Relaxed structures: HfSiO4

Biaxial strain was applied to HfSiO4 in the (001) plane. Positive strain is tensile. The atoms and the rest of the lattice relaxed, so that the only stress is the imposed one.

HfSiO4 (P21), -1% biaxial strain in the (001) plane, relaxed in PBEsol:
{"group": "P2_1", "cell": {"a": 7.844, "b": 7.871, "c": 7.921, "beta": 90.54}, "sites": [["Hf", "2a", 0.2363, 0.5276, 0.0222], ["Hf", "2a", 0.478, 0.2199, 0.2625], ["O", "2a", 0.0807, 0.8759, 0.4215], ["O", "2a", 0.0964, 0.6963, 0.1331], ["O", "2a", 0.1384, 0.1267, 0.6385], ["O", "2a", 0.1488, 0.4135, 0.8213], ["O", "2a", 0.2971, 0.3716, 0.1989], ["O", "2a", 0.3212, 0.8399, 0.6542], ["O", "2a", 0.3716, 0.0547, 0.4091], ["O", "2a", 0.4496, 0.6216, 0.948], ["Si", "2a", 0.0269, 0.2773, 0.7242], ["Si", "2a", 0.2258, 0.975, 0.5303]]}

HfSiO4 (P21), -2% biaxial strain in the (001) plane, relaxed in PBEsol:
{"group": "P2_1", "cell": {"a": 7.765, "b": 7.792, "c": 7.921, "beta": 90.64}, "sites": [["Hf", "2a", 0.2372, 0.53, 0.0249], ["Hf", "2a", 0.4743, 0.2141, 0.26], ["O", "2a", 0.0752, 0.8764, 0.4312], ["O", "2a", 0.1031, 0.705, 0.1375], ["O", "2a", 0.1444, 0.1289, 0.6463], ["O", "2a", 0.1462, 0.423, 0.8207], ["O", "2a", 0.2897, 0.3666, 0.1993], ["O", "2a", 0.3216, 0.836, 0.661], ["O", "2a", 0.3731, 0.0487, 0.4122], ["O", "2a", 0.4574, 0.6154, 0.9526], ["Si", "2a", 0.0271, 0.2826, 0.7226], ["Si", "2a", 0.2265, 0.9733, 0.5369]]}

HfSiO4 (P21), -3% biaxial strain in the (001) plane, relaxed in PBEsol:
{"group": "P2_1", "cell": {"a": 7.685, "b": 7.712, "c": 7.915, "beta": 90.75}, "sites": [["Hf", "2a", 0.2386, 0.5324, 0.0291], ["Hf", "2a", 0.4725, 0.2083, 0.258], ["O", "2a", 0.068, 0.879, 0.438], ["O", "2a", 0.1067, 0.7115, 0.1422], ["O", "2a", 0.1467, 0.4305, 0.8215], ["O", "2a", 0.1517, 0.1316, 0.6515], ["O", "2a", 0.2854, 0.3636, 0.2021], ["O", "2a", 0.32, 0.8306, 0.665], ["O", "2a", 0.3746, 0.041, 0.4128], ["O", "2a", 0.4636, 0.6127, 0.9583], ["Si", "2a", 0.0297, 0.2874, 0.7213], ["Si", "2a", 0.2266, 0.9713, 0.5409]]}

HfSiO4 (P21), -3% biaxial strain in the (001) plane, other dimensions held, relaxed in PBEsol:
{"group": "P2_1", "cell": {"a": 7.685, "b": 7.712, "c": 7.925, "beta": 90.41}, "sites": [["Hf", "2a", 0.239, 0.5318, 0.0301], ["Hf", "2a", 0.4746, 0.2094, 0.2593], ["O", "2a", 0.066, 0.8808, 0.4353], ["O", "2a", 0.1042, 0.7103, 0.141], ["O", "2a", 0.1501, 0.4281, 0.8228], ["O", "2a", 0.1525, 0.1312, 0.6496], ["O", "2a", 0.2887, 0.3665, 0.2053], ["O", "2a", 0.3173, 0.8284, 0.6612], ["O", "2a", 0.3745, 0.0391, 0.4099], ["O", "2a", 0.4623, 0.617, 0.9586], ["Si", "2a", 0.0319, 0.287, 0.722], ["Si", "2a", 0.2256, 0.9704, 0.5381]]}
